Magnetic moments of Y3MnRh5 (R-3)

The starting structure is that of Y3MnAu5 (R-3), with Au replaced by Rh.

VASP relaxed the atoms and the lattice in PBE, with PBE PAW potentials (Mn_pv, Y_sv, Rh_pv), a 520 eV cutoff, Gaussian smearing of 0.1 eV and 4×4×4 k-points along the computed cell's own vectors. The spins are collinear and spin–orbit coupling is left out, so no moment has an orbital part. An atom's moment is the part within a sphere round it, so the atoms' moments needn't add up to the cell's. In a test, such moments on V to Ni lay typically 0.2 to 0.4 μB from measured ordered moments. In a test, a search of spin orders like the one below ended with antiparallel spins for three in four known antiferromagnets, and with parallel ones for seven in eight ferromagnets.

Computing times, on virtual CPUs of a shared Intel Xeon server
Method | k-points | Work | Runs | Total CPU time
PBE (VASP) | 4×4×4 | 1 cell of 18 atoms, relaxed | 8 | 4.8 h
A total includes any relaxation, mostly from another method's geometry, and further runs for band edges, spin states, other properties or references, whose cells and meshes can differ.

The PBE formation energy is against the pure elements, each relaxed by the same method, and has no fitted corrections. In a test on known compounds, such values lay typically 0.05 eV per atom from measured enthalpies, and over 0.18 in one case of ten. It doesn't show whether the crystal is stable against other compounds.

Property | Method and value
Net spin moment of the 18-atom cell | PBE gives 0.00 μB
Formation energy | PBE gives −0.579 eV/atom
Volume | PBE gives 18.05 Å³ per atom

In PBE the state given has antiparallel spins that cancel, and no gap or one of under 0.1 eV. Its spins started with sizes of 4 μB on Mn. The crystal was first relaxed from a start with parallel spins, and one other pattern of signs was then tried at that geometry. That lay 21 meV per atom of Mn below the first state, so it was relaxed in its turn and is the one given. The first had parallel spins, with a net moment of 9.16 μB for this cell. An order that wasn't tried may lie lower. The relaxation kept the symmetry of the atoms and their starting spins. Any distortions of under 0.02 Å were then averaged out.

The crystal is trigonal (R-3). Its 18-atom cell in fractional coordinates:
a, b, c = 7.389, 7.389, 7.389 Å; α, β, γ = 66.44°, 66.44°, 66.44°
Mn 0.6606 0.6606 0.6606
Mn 0.3394 0.3394 0.3394
Y 0.8868 0.2001 0.6115
Y 0.6115 0.8868 0.2001
Y 0.2001 0.6115 0.8868
Y 0.1132 0.7999 0.3885
Y 0.3885 0.1132 0.7999
Y 0.7999 0.3885 0.1132
Rh 0 0 0
Rh 0.5 0.5 0.5
Rh 0.8127 0.8127 0.8127
Rh 0.1873 0.1873 0.1873
Rh 0.9497 0.5698 0.3064
Rh 0.3064 0.9497 0.5698
Rh 0.5698 0.3064 0.9497
Rh 0.0503 0.4302 0.6936
Rh 0.6936 0.0503 0.4302
Rh 0.4302 0.6936 0.0503

Spin moments in μB, in the same order of atoms:
PBE: 3.74 −3.74 0.00 0.00 0.00 0.00 0.00 0.00 0.00 0.00 0.09 −0.09 0.01 0.01 0.01 −0.01 −0.01 −0.01